Crystal record: Ti4NiGaN2 (P-6m2)

The starting structure is a calculated one from the Open Quantum Materials Database.

Structure relaxed by r2SCAN in the program VASP. Also run on that structure: mTASK (VASP). Relaxed separately: PBEsol (Quantum ESPRESSO) and the machine-learned potential PET-OMat-S.

Computing times, on virtual CPUs of a shared AMD EPYC server
Method | k-points | One run
r2SCAN (VASP) | 13×13×3 | not given
PBEsol (Quantum ESPRESSO) | 13×13×3 | 2.2 min on 8 CPUs
LAK (VASP) | 13×13×3 | not given
mTASK (VASP) | 13×13×3 | not given
PET-OMat-S | n/a | under 1 s on 1 CPU
PBEsol+DMFT (w2dynamics) | 14×14×4 | not given
One run is the wall time to compute the 8-atom cell from scratch, at fixed geometry with those k-points, plus any analysis of its bands, orbitals and charges, which differs between methods. DMFT's k-points and times are for primitive cells, which can have fewer atoms, and one run covers its bands and all the iterations of its loop.

The properties listed below are for a state with no moment on Ni. mTASK is a more strongly nonlocal form of the meta-GGA TASK, made for the gaps of low-dimensional materials. The density of states is a broadened average over interpolated bands, and can be 20% or more from the value at the Fermi level itself. The k-mesh alone can make changes of about 3% in the density of states, so its trend here is hardly resolved.

The crystal is hexagonal (P-6m2). Its primitive cell in extended XYZ format, in Å:
8
Lattice="2.5746 0 -1.4865 -2.5746 0 -1.4865 0 12.9427 0" pbc="T T T"
N 0.858 3.136 -1.486
N 0.858 9.806 -1.486
Ti 0 4.303 0
Ti 0 8.64 0
Ti -0.858 1.944 -1.486
Ti -0.858 10.999 -1.486
Ni 0 0 0
Ga -0.858 6.471 -1.486

At 0 K, PET-OMat-S finds no imaginary vibration in a supercell of 32 atoms.

Property | Method and value
Formation energy (eV/atom) | r2SCAN gives −1.211, PBEsol gives −1.224, PET-OMat-S gives −1.126
Volume per atom (Å³) | r2SCAN gives 12.38, PBEsol gives 12.11, PET-OMat-S gives 12.54
Bulk modulus (GPa) | PET-OMat-S gives 161
Density of states at E_F (states/eV per atom) | r2SCAN gives 0.68, PBEsol gives 0.71, mTASK gives 0.59

It has no band gap in r2SCAN, and the states at the Fermi level are mainly Ti d. Dynamical mean-field theory (PBEsol+DMFT in w2dynamics; U = 8.9 eV and J = 0.93 eV on Ni d; U = 4.6 eV and J = 0.57 eV on Ti d; a static U of 6 eV on N p) describes the paramagnet at 600 K. Such results depend on U and J, and some true Mott insulators stay metals. The paramagnet is a Fermi liquid. It has a mass enhancement of 1.2 and no large unscreened d moment.